Crystal record: Mn5InAl4 (P4/mmm)

This crystal was modelled from Fe5GaAl4 (P4/mmm) by replacing Ga by In, then replacing Fe by Mn.

How was it computed?
Structure relaxed by PBEsol in the program GPAW. Also run on that structure: MS0 (VASP) and r2SCAN (GPAW). Relaxed separately: the machine-learned potential MACE-MPA-0.

Computing times, on virtual CPUs of a shared Intel Xeon server
Method | k-points | One run
PBEsol (GPAW) | 12×12×2 | 5.6 min on 8 CPUs
MS0 (VASP) | 12×12×2 | not given
r2SCAN (GPAW) | 12×12×2 | 9.9 min on 8 CPUs
MACE-MPA-0 | n/a | 1.2 s on 1 CPU
PBEsol+DMFT (w2dynamics) | 12×12×2 | not given
One run is the wall time to compute the 10-atom cell from scratch, at fixed geometry with those k-points, plus any analysis of its bands, orbitals and charges, which differs between methods. DMFT's k-points and times are for primitive cells, which can have fewer atoms, and one run covers its bands and all the iterations of its loop.

The formation energy's elemental references include antiferromagnetic fcc Mn. MS0 is the first meta-GGA “made simple”. The density of states is a broadened average over interpolated bands, and can be 20% or more from the value at the Fermi level itself. The spins were started parallel, and another order may lie lower.

What does the calculation predict?
Formation energy (eV/atom): PBEsol gives −0.129, MACE-MPA-0 gives −0.187
Spin moment per atom (μB): PBEsol gives 1.15, MS0 gives 1.24, r2SCAN gives 1.29
Volume per atom (Å³): PBEsol gives 13.43, MACE-MPA-0 gives 14.11
Bulk modulus (GPa): MACE-MPA-0 gives 124
Density of states at E_F (states/eV per atom): PBEsol gives 0.51, MS0 gives 0.43, r2SCAN gives 0.46

It has no band gap in PBEsol, and the states at the Fermi level are mainly Mn d. Dynamical mean-field theory (PBEsol+DMFT in w2dynamics; U = 6 eV and J = 0.76 eV on Mn d) describes the paramagnet at 600 K. Such results depend on U and J. The paramagnet is a bad metal, in which d electrons of Mn scatter too strongly to form quasiparticles, so it has no mass enhancement. It has unscreened d moments of up to 2.7 μB.

What is known of its stability?
At 0 K, MACE-MPA-0 finds no imaginary vibration in a supercell of 40 atoms.

Where are the atoms?
data_Mn5InAl4
_symmetry_space_group_name_H-M 'P4/mmm'
_symmetry_Int_Tables_number 123
_cell_length_a 2.779
_cell_length_b 2.779
_cell_length_c 17.379
_cell_angle_alpha 90
_cell_angle_beta 90
_cell_angle_gamma 90
loop_
_atom_site_label
_atom_site_fract_x
_atom_site_fract_y
_atom_site_fract_z
Al1 0.5 0.5 0.096
Al2 0.5 0.5 0.2876
Mn1 0 0 0
Mn2 0 0 0.192
Mn3 0 0 0.3838
In1 0.5 0.5 0.5